Relaxed structures: SnGeSiN4

In SnGeSiN4, one Ge atom in 4 (site 2 of 2) was replaced by Ga, In or Bi. All runs used one cell of 28 atoms, in which the atoms and the lattice relaxed.

Bi substituting for Ge (site 2 of 2) in SnGeSiN4 (Pm), 1 in 4, spin-polarized, relaxed in PBEsol:
28
Lattice="0 6.31 0 4.3384 0 7.0596 4.1553 -3.155 -6.9496" pbc="T T T"
N 3.005 -1.625 -4.817
N 3.005 1.625 -4.817
N 5.571 0 -4.424
Ge 3.939 3.155 -4.277
Ge 3.713 0 -4.221
N 4.422 3.155 -2.47
N 3.725 0 -2.415
Bi 5.768 0 -1.73
Ge 6.106 3.155 -1.609
Sn 2.776 3.155 -1.271
Sn 2.356 0 -0.921
N 2.99 1.64 -0.013
N 2.99 4.67 -0.013
N 5.867 3.155 0.305
N 5.854 0 0.552
Si 5.848 -1.595 1.316
Si 5.848 1.595 1.316
N 1.38 0 1.775
Sn 2.585 1.602 1.979
Sn 2.585 4.708 1.979
N 4.558 1.639 2.5
N 4.558 4.671 2.5
Si 4.578 1.576 4.227
Si 4.578 4.734 4.227
N 2.86 1.432 4.598
N 2.86 4.878 4.598
N 5.184 0 4.786
N 5.245 3.155 4.828
